Crystal record: PtPd3Te5Se3 (P1)

This crystal was modelled from PtPd3Te8 (C2/m) by replacing 37.5% of the Te by Se in an ordered pattern.

How was it computed?
Structure relaxed by r2SCAN+D3(BJ) in the program VASP. Relaxed separately: rev-vdW-DF2 (Quantum ESPRESSO).

Computing times, on virtual CPUs of a shared Intel Xeon server
Method | k-points | One run
r2SCAN+D3(BJ) (VASP) | 6×6×5 | not given
r2SCAN+D3(BJ) (GPAW) | 6×6×5 | 25 min on 8 CPUs
rev-vdW-DF2 (Quantum ESPRESSO) | 6×6×5 | not given
OFR2 (VASP) | 6×6×5 | not given
One run is the wall time to compute the 12-atom cell from scratch, at fixed geometry with those k-points, plus any analysis of its bands, orbitals and charges, which differs between methods.

The density of states is a broadened average over interpolated bands, and can be 20% or more from the value at the Fermi level itself.

What does the calculation predict?
Property | Method and value
Formation energy (eV/atom) | r2SCAN+D3(BJ) gives −0.362, rev-vdW-DF2 gives −0.302
Volume per atom (Å³) | r2SCAN+D3(BJ) gives 22.68, rev-vdW-DF2 gives 23.08
Density of states within 0.4 eV of E_F (states/eV per atom) | r2SCAN+D3(BJ) gives 0.42, rev-vdW-DF2 gives 0.46

It has no band gap in r2SCAN+D3(BJ), and the states at the Fermi level are mainly Pd d and Te p.

What is known of its stability?
Its r2SCAN+D3(BJ) energy of mixing from PtPd3Te8 and PtPd3Se8 in the C2/m structure is +5 meV/atom.

Where are the atoms?
data_PtPd3Te5Se3
_symmetry_space_group_name_H-M 'P1'
_symmetry_Int_Tables_number 1
_cell_length_a 6.413
_cell_length_b 6.414
_cell_length_c 7.875
_cell_angle_alpha 107.59
_cell_angle_beta 108.08
_cell_angle_gamma 104.24
loop_
_atom_site_label
_atom_site_fract_x
_atom_site_fract_y
_atom_site_fract_z
Pd1 0.9994 0.004 0.9963
Pd2 0.4947 0.5054 0.5009
Pd3 0.9982 0.0075 0.5059
Se1 0.7025 0.9607 0.6665
Te1 0.299 0.0362 0.335
Te2 0.7971 0.5398 0.3358
Se2 0.2096 0.4599 0.6696
Te3 0.804 0.5327 0.838
Se3 0.2 0.46 0.1567
Te4 0.691 0.9704 0.1638
Te5 0.3102 0.0265 0.8341
Pt1 0.4943 0.497 0.9975